Monoclinic WV3S7Se from first principles

WV3S7Se was built from WMo3S7Se (Pm; itself made from MoS2 by substitution) by replacing Mo by V.

How was it computed?
GPAW relaxed the cell in PBE+D3(BJ), with GPAW's PBE PAW data sets, plane waves to 500 eV, Gaussian smearing of 0.1 eV, D3(BJ) dispersion. That geometry also served for LDA (VASP).

Computing times, on virtual CPUs of a shared server
Method | k-points | One run
PBE+D3(BJ) (GPAW) | 6×10×3 | 12 min on 8 CPUs
LDA (VASP) | 6×10×3 | not given
One run is the wall time to compute the 12-atom cell from scratch, at fixed geometry with those k-points, plus any analysis of its bands, orbitals and charges, which differs between methods.

The density of states is a broadened average over interpolated bands, and can be 20% or more from the value at the Fermi level itself. The formation energy's elemental references include the S8 molecule. The spins were started parallel, and another order may lie lower.

Where are the atoms?
The crystal is monoclinic (Pm). Its primitive cell in extended XYZ format, in Å:
12
Lattice="5.4832 0 -0.0021 0 3.1645 0 -0.0055 0 11.8192" pbc="T T T"
S 3.669 0 4.409
S 4.516 1.582 7.395
S 3.665 0 1.446
S 4.514 1.582 10.445
S 0.921 1.582 4.408
S 0.922 1.582 1.446
S 1.853 0 10.414
Se 1.848 0 7.236
V 3.691 0 8.922
V 4.578 1.582 2.926
V 1.839 0 2.928
W 0.851 1.582 8.926

What does the calculation predict?
Property | Method and value
Formation energy (eV/atom) | PBE+D3(BJ) gives −0.933
Spin moment per atom (μB) | PBE+D3(BJ) gives 0.14, LDA gives 0.06
Volume per atom (Å³) | PBE+D3(BJ) gives 17.09
Density of states within 0.4 eV of E_F (states/eV per atom) | PBE+D3(BJ) gives 0.48, LDA gives 0.60

It has no band gap in PBE+D3(BJ), and the states at the Fermi level are mainly V d.